Relaxed structures: PdNi4Cu3

In PdNi4Cu3, one Cu atom in 12 (site 1 of 2) was replaced by Zn or Au. All runs used one cell of 32 atoms, in which the atoms and the lattice relaxed.

PdNi4Cu3 (P2/c), spin-polarized, relaxed in r2SCAN:
{"group": "P2/c", "cell": {"a": 4.352, "b": 5.131, "c": 8.376, "beta": 100.77}, "sites": [["Cu", "2f", 0.5, 0.3661, 0.75], ["Cu", "4g", 0.259, 0.3702, 0.0008], ["Ni", "2e", 0, 0.118, 0.75], ["Ni", "2f", 0.5, 0.11, 0.25], ["Ni", "4g", 0.2497, 0.1143, 0.5016], ["Pd", "2e", 0, 0.3735, 0.25]]}

PdNi4Cu3 (P2/c), spin-polarized, relaxed in PBEsol:
{"group": "P2/c", "cell": {"a": 4.335, "b": 5.089, "c": 8.332, "beta": 100.58}, "sites": [["Cu", "2f", 0.5, 0.3675, 0.75], ["Cu", "4g", 0.2581, 0.3702, 0.0005], ["Ni", "2e", 0, 0.1215, 0.75], ["Ni", "2f", 0.5, 0.1114, 0.25], ["Ni", "4g", 0.2506, 0.1144, 0.5022], ["Pd", "2e", 0, 0.3716, 0.25]]}

Zn substituting for Cu (site 1 of 2) in PdNi4Cu3 (P2/c), 1 in 12, spin-polarized, relaxed in r2SCAN:
32
Lattice="-4.3535 5.1402 -0.0156 -4.3535 -5.1402 -0.0156 2.7546 0 8.2496" pbc="T T T"
Ni -7.63 0.58 -0.017
Ni -3.273 0.586 0.005
Cu -3.23 3.239 -0.004
Pd -4.752 -1.924 2.044
Ni -6.93 -0.571 2.035
Ni -4.746 0.595 2.045
Pd -4.755 3.216 2.042
Zn -2.576 -3.253 2.051
Ni -2.576 -0.559 2.051
Ni -0.407 0.595 2.057
Cu -2.576 1.884 2.051
Cu -4.029 -3.235 4.125
Cu -1.917 -1.891 4.121
Ni -4.065 -0.585 4.123
Ni 0.291 -0.582 4.135
Ni -6.23 0.58 4.087
Ni -1.88 0.586 4.097
Cu -4.025 1.904 4.111
Cu -1.923 3.239 4.106
Pd -1.199 -3.225 6.175
Cu -3.374 -1.882 6.173
Ni -5.553 -0.618 6.16
Ni -1.199 -0.605 6.175
Ni -3.377 0.567 6.167
Ni 0.978 0.567 6.184
Pd -1.199 1.918 6.175
Cu -3.378 3.259 6.163
Cu -2.727 -3.236 8.224
Cu -0.481 -1.891 8.23
Ni -2.69 -0.582 8.216
Ni 1.667 -0.585 8.228
Cu -2.723 1.906 8.21

Zn substituting for Cu (site 1 of 2) in PdNi4Cu3 (P2/c), 1 in 12, spin-polarized, relaxed in PBEsol:
32
Lattice="-4.3387 5.0956 -0.0257 -4.3387 -5.0956 -0.0257 2.7644 0 8.2192" pbc="T T T"
Ni -7.596 0.581 -0.034
Ni -3.254 0.588 -0.001
Cu -3.22 3.21 -0.014
Zn -2.563 -3.225 2.036
Pd -4.73 -1.898 2.022
Ni -6.902 -0.576 2.01
Ni -2.563 -0.562 2.036
Ni -4.725 0.608 2.021
Ni -0.401 0.608 2.05
Cu -2.563 1.872 2.036
Pd -4.734 3.198 2.023
Cu -4.012 -3.209 4.094
Cu -1.901 -1.874 4.1
Ni -4.041 -0.585 4.096
Ni 0.299 -0.581 4.12
Ni -6.208 0.581 4.053
Ni -1.872 0.588 4.072
Cu -4.008 1.885 4.08
Cu -1.906 3.21 4.086
Pd -1.181 -3.203 6.145
Cu -3.349 -1.871 6.137
Ni -5.519 -0.623 6.119
Ni -1.181 -0.613 6.145
Ni -3.351 0.568 6.13
Pd -1.181 1.895 6.145
Cu -3.351 3.225 6.127
Ni 0.99 0.568 6.16
Cu -2.692 -3.211 8.184
Cu -0.461 -1.874 8.19
Ni -2.661 -0.581 8.17
Ni 1.68 -0.585 8.194
Cu -2.689 1.887 8.171

Au substituting for Cu (site 1 of 2) in PdNi4Cu3 (P2/c), 1 in 12, spin-polarized, relaxed in r2SCAN:
32
Lattice="-4.3822 5.1743 -0.01 -4.3822 -5.1743 -0.01 2.7621 0 8.2679" pbc="T T T"
Ni -3.278 0.602 0.002
Ni -6.978 -0.619 2.05
Ni -4.731 0.601 2.048
Au -2.596 -3.284 2.06
Pd -4.85 -1.901 2.051
Ni -2.596 -0.566 2.06
Ni -0.461 0.601 2.071
Cu -2.596 1.881 2.06
Pd -4.725 3.273 2.058
Ni -4.099 -0.6 4.141
Ni -1.914 0.602 4.117
Cu -4.065 1.909 4.13
Cu -1.961 3.245 4.128
Cu -4.085 -3.24 4.168
Cu -1.914 -1.873 4.158
Ni 0.282 -0.575 4.154
Ni -6.271 0.546 4.152
Pd -1.215 -3.246 6.193
Cu -3.399 -1.892 6.2
Ni -5.597 -0.626 6.184
Ni -1.215 -0.595 6.193
Ni -3.408 0.567 6.177
Ni 0.978 0.567 6.21
Pd -1.215 1.932 6.193
Cu -3.414 3.282 6.177
Cu -2.747 -3.265 8.247
Cu -0.516 -1.873 8.229
Ni -2.713 -0.575 8.233
Ni 1.669 -0.6 8.246
Ni -4.923 0.546 8.215
Cu -2.727 1.935 8.209
Cu -0.469 3.245 8.259

Au substituting for Cu (site 1 of 2) in PdNi4Cu3 (P2/c), 1 in 12, spin-polarized, relaxed in PBEsol:
32
Lattice="-4.3652 5.1274 -0.0195 -4.3652 -5.1274 -0.0195 2.7694 0 8.2317" pbc="T T T"
Ni -3.263 0.594 -0.001
Au -2.582 -3.248 2.043
Pd -4.82 -1.875 2.033
Ni -6.947 -0.621 2.024
Ni -2.582 -0.565 2.043
Ni -4.713 0.615 2.03
Cu -2.582 1.875 2.043
Pd -4.709 3.252 2.035
Ni -0.45 0.615 2.057
Cu -4.064 -3.212 4.135
Cu -1.897 -1.862 4.134
Ni -4.071 -0.591 4.115
Ni 0.29 -0.569 4.14
Ni -6.241 0.541 4.107
Ni -1.9 0.594 4.087
Cu -4.044 1.894 4.097
Cu -1.941 3.214 4.105
Ni -5.562 -0.634 6.14
Ni -3.381 0.569 6.138
Cu -3.386 3.245 6.139
Pd -1.197 -3.228 6.159
Cu -3.373 -1.882 6.16
Ni -1.197 -0.61 6.159
Ni 0.988 0.569 6.18
Pd -1.197 1.905 6.159
Cu -2.715 -3.233 8.202
Cu -0.497 -1.862 8.185
Ni -2.683 -0.569 8.178
Ni 1.677 -0.591 8.203
Ni -4.883 0.541 8.172
Cu -2.695 1.915 8.164
Cu -0.453 3.214 8.214
